Sc4CdCu2Zn (R-3m)

This crystal was modelled from Sc4AgCu2Zn (R-3m) by replacing Ag by Cd.

How was it computed?
The geometry is from r2SCAN (our DFT code, 500 eV cutoff) under symmetry constraints. Single-point runs followed with all-electron WC (FLEUR). Values from PBEsol (our DFT code) and the machine-learned potential PET-MAD-S 1.6 follow a separate relaxation.

Computing times, on virtual CPUs of a shared AMD EPYC server
Method | k-points | One run
r2SCAN (our DFT code) | 9×9×9 | 73 s on 1 CPU
PBEsol (our DFT code) | 9×9×9 | 45 s on 1 CPU
WC (FLEUR) | 9×9×9 | not given
rMS-RPBEl (VASP) | 9×9×9 | not given
r2SCAN+SOC (our DFT code) | 9×9×9 | 2 min on 2 CPUs
PET-MAD-S 1.6 | n/a | under 1 s on 1 CPU
One run is the wall time to compute the 8-atom cell from scratch, at fixed geometry with those k-points, plus any analysis of its bands, orbitals and charges, which differs between methods.

The density of states is a broadened average over interpolated bands, and can be 20% or more from the value at the Fermi level itself.

Where are the atoms?
The crystal is trigonal, R-3m (No. 166, hexagonal axes), with a = 4.718 Å, c = 23.142 Å. Its sites are Sc 6c (0, 0, 0.1290), 6c (0, 0, 0.3793); Cu 6c (0, 0, 0.2513); Zn 3b (0, 0, 1/2); Cd 3a (0, 0, 0).

What is known of its stability?
At 0 K, PBEsol finds no imaginary vibration at the zone centre.

What does the calculation predict?
Property | r2SCAN | PBEsol | PET-MAD-S 1.6 | WC
Formation energy (eV/atom) | −0.299 | −0.275 | −0.317 | n/a
Volume per atom (Å³) | 18.59 | 18.09 | 18.51 | n/a
Bulk modulus (GPa) | 85 | 88 | 81 | n/a
Density of states at E_F (states/eV per atom) | 0.71 | 0.88 | n/a | 0.90
Shear modulus (GPa) | 41 | 38 | 41 | n/a
Debye temperature from elasticity (K) | 344 | 333 | 344 | n/a
Highest phonon at Γ (cm⁻¹) | n/a | 221 | 231 | n/a

It has no band gap in r2SCAN, and the states at the Fermi level are mainly Sc d.